Relaxed structures: Hf2CO

In Hf2CO, every Hf atom was replaced by Ti or Zr. Each began in the structure of Hf2CO, and the atoms and the lattice relaxed within its symmetry.

Ti2CO (R-3m), relaxed in PBE (Quantum ESPRESSO):
{"group": "R-3m", "cell": {"a": 3.037, "c": 15.199}, "sites": [["C", "3a", 0, 0, 0], ["O", "3b", 0, 0, 0.5], ["Ti", "6c", 0, 0, 0.2577]]}

Ti2CO (R-3m), held on the lattice of Hf2CO, relaxed in PBE (Quantum ESPRESSO):
{"group": "R-3m", "cell": {"a": 3.26, "c": 16.111}, "sites": [["C", "3a", 0, 0, 0], ["O", "3b", 0, 0, 0.5], ["Ti", "6c", 0, 0, 0.2615]]}
